Relaxed structures: Sr3Ti2SnO9

In Sr3Ti2SnO9, every Ti atom was replaced by Zr or Hf. Each began in the structure of Sr3Ti2SnO9, and the atoms and the lattice relaxed within its symmetry.

Sr3Ti2SnO9 (P4/mmm), unstable to distortion according to a learned potential, relaxed in r2SCAN (VASP):
{"group": "P4/mmm", "cell": {"a": 3.972, "c": 11.877}, "sites": [["O", "1d", 0.5, 0.5, 0.5], ["O", "2f", 0, 0.5, 0], ["O", "2h", 0.5, 0.5, 0.1739], ["O", "4i", 0, 0.5, 0.337], ["Sn", "1c", 0.5, 0.5, 0], ["Sr", "1b", 0, 0, 0.5], ["Sr", "2g", 0, 0, 0.1749], ["Ti", "2h", 0.5, 0.5, 0.3364]]}

Sr3Ti2SnO9 (P4/mmm), unstable to distortion according to a learned potential, relaxed in TPSS (VASP):
{"group": "P4/mmm", "cell": {"a": 3.992, "c": 11.932}, "sites": [["O", "1d", 0.5, 0.5, 0.5], ["O", "2f", 0, 0.5, 0], ["O", "2h", 0.5, 0.5, 0.1743], ["O", "4i", 0, 0.5, 0.3373], ["Sn", "1c", 0.5, 0.5, 0], ["Sr", "1b", 0, 0, 0.5], ["Sr", "2g", 0, 0, 0.1754], ["Ti", "2h", 0.5, 0.5, 0.3367]]}

Sr3Zr2SnO9 (P4/mmm), unstable to distortion according to a learned potential, relaxed in r2SCAN (VASP):
{"group": "P4/mmm", "cell": {"a": 4.131, "c": 12.328}, "sites": [["O", "1d", 0.5, 0.5, 0.5], ["O", "2f", 0, 0.5, 0], ["O", "2h", 0.5, 0.5, 0.1634], ["O", "4i", 0, 0.5, 0.3326], ["Sn", "1c", 0.5, 0.5, 0], ["Sr", "1b", 0, 0, 0.5], ["Sr", "2g", 0, 0, 0.1623], ["Zr", "2h", 0.5, 0.5, 0.332]]}

Sr3Zr2SnO9 (P4/mmm), unstable to distortion according to a learned potential, relaxed in PBE (VASP):
{"group": "P4/mmm", "cell": {"a": 4.163, "c": 12.414}, "sites": [["O", "1d", 0.5, 0.5, 0.5], ["O", "2f", 0, 0.5, 0], ["O", "2h", 0.5, 0.5, 0.1642], ["O", "4i", 0, 0.5, 0.3331], ["Sn", "1c", 0.5, 0.5, 0], ["Sr", "1b", 0, 0, 0.5], ["Sr", "2g", 0, 0, 0.1626], ["Zr", "2h", 0.5, 0.5, 0.3324]]}

Sr3Zr2SnO9 (P4/mmm), unstable to distortion according to a learned potential, relaxed in TPSS (VASP):
{"group": "P4/mmm", "cell": {"a": 4.15, "c": 12.383}, "sites": [["O", "1d", 0.5, 0.5, 0.5], ["O", "2f", 0, 0.5, 0], ["O", "2h", 0.5, 0.5, 0.1642], ["O", "4i", 0, 0.5, 0.333], ["Sn", "1c", 0.5, 0.5, 0], ["Sr", "1b", 0, 0, 0.5], ["Sr", "2g", 0, 0, 0.1627], ["Zr", "2h", 0.5, 0.5, 0.3323]]}

Sr3Hf2SnO9 (P4/mmm), unstable to distortion according to a learned potential, relaxed in TPSS (VASP):
{"group": "P4/mmm", "cell": {"a": 4.122, "c": 12.312}, "sites": [["Hf", "2h", 0.5, 0.5, 0.333], ["O", "1d", 0.5, 0.5, 0.5], ["O", "2f", 0, 0.5, 0], ["O", "2h", 0.5, 0.5, 0.1657], ["O", "4i", 0, 0.5, 0.3335], ["Sn", "1c", 0.5, 0.5, 0], ["Sr", "1b", 0, 0, 0.5], ["Sr", "2g", 0, 0, 0.1643]]}

Sr3Zr2SnO9 (P4/mmm), held on the lattice of Sr3Ti2SnO9, relaxed in r2SCAN (VASP):
{"group": "P4/mmm", "cell": {"a": 3.972, "c": 11.877}, "sites": [["O", "1d", 0.5, 0.5, 0.5], ["O", "2f", 0, 0.5, 0], ["O", "2h", 0.5, 0.5, 0.1636], ["O", "4i", 0, 0.5, 0.3327], ["Sn", "1c", 0.5, 0.5, 0], ["Sr", "1b", 0, 0, 0.5], ["Sr", "2g", 0, 0, 0.1636], ["Zr", "2h", 0.5, 0.5, 0.3318]]}

Sr3Zr2SnO9 (P4/mmm), held on the lattice of Sr3Ti2SnO9, relaxed in PBE (VASP):
{"group": "P4/mmm", "cell": {"a": 4.006, "c": 11.973}, "sites": [["O", "1d", 0.5, 0.5, 0.5], ["O", "2f", 0, 0.5, 0], ["O", "2h", 0.5, 0.5, 0.1641], ["O", "4i", 0, 0.5, 0.333], ["Sn", "1c", 0.5, 0.5, 0], ["Sr", "1b", 0, 0, 0.5], ["Sr", "2g", 0, 0, 0.1637], ["Zr", "2h", 0.5, 0.5, 0.332]]}

Sr3Zr2SnO9 (P4/mmm), held on the lattice of Sr3Ti2SnO9, relaxed in TPSS (VASP):
{"group": "P4/mmm", "cell": {"a": 3.992, "c": 11.932}, "sites": [["O", "1d", 0.5, 0.5, 0.5], ["O", "2f", 0, 0.5, 0], ["O", "2h", 0.5, 0.5, 0.1642], ["O", "4i", 0, 0.5, 0.333], ["Sn", "1c", 0.5, 0.5, 0], ["Sr", "1b", 0, 0, 0.5], ["Sr", "2g", 0, 0, 0.1639], ["Zr", "2h", 0.5, 0.5, 0.3321]]}
